Relaxed structures: LaN

In LaN, a fraction x of the N atoms was replaced by As. Every composition used one cell of 8 atoms with 4 of these sites, and the atoms and the lattice relaxed.

LaN (Fm-3m), relaxed in PBEsol (VASP):
{"group": "Fm-3m", "cell": {"a": 5.242}, "sites": [["La", "4a", 0, 0, 0], ["N", "4b", 0, 0, 0.5]]}

La4AsN3 (Pm-3m), unstable to distortion according to a learned potential, relaxed in r2SCAN (VASP):
{"group": "Pm-3m", "cell": {"a": 5.583}, "sites": [["As", "1b", 0.5, 0.5, 0.5], ["La", "1a", 0, 0, 0], ["La", "3c", 0, 0.5, 0.5], ["N", "3d", 0, 0, 0.5]]}

La4AsN3 (Pm-3m), unstable to distortion according to a learned potential, relaxed in PBEsol (VASP):
{"group": "Pm-3m", "cell": {"a": 5.52}, "sites": [["As", "1b", 0.5, 0.5, 0.5], ["La", "1a", 0, 0, 0], ["La", "3c", 0, 0.5, 0.5], ["N", "3d", 0, 0, 0.5]]}

La4As3N (Pm-3m), unstable to distortion according to a learned potential, relaxed in r2SCAN (VASP):
{"group": "Pm-3m", "cell": {"a": 6.026}, "sites": [["As", "3c", 0, 0.5, 0.5], ["La", "1b", 0.5, 0.5, 0.5], ["La", "3d", 0, 0, 0.5], ["N", "1a", 0, 0, 0]]}

La4As3N (Pm-3m), unstable to distortion according to a learned potential, relaxed in PBEsol (VASP):
{"group": "Pm-3m", "cell": {"a": 5.945}, "sites": [["As", "3c", 0, 0.5, 0.5], ["La", "1b", 0.5, 0.5, 0.5], ["La", "3d", 0, 0, 0.5], ["N", "1a", 0, 0, 0]]}

LaAs (Fm-3m), relaxed in r2SCAN (VASP):
{"group": "Fm-3m", "cell": {"a": 6.198}, "sites": [["As", "4b", 0, 0, 0.5], ["La", "4a", 0, 0, 0]]}
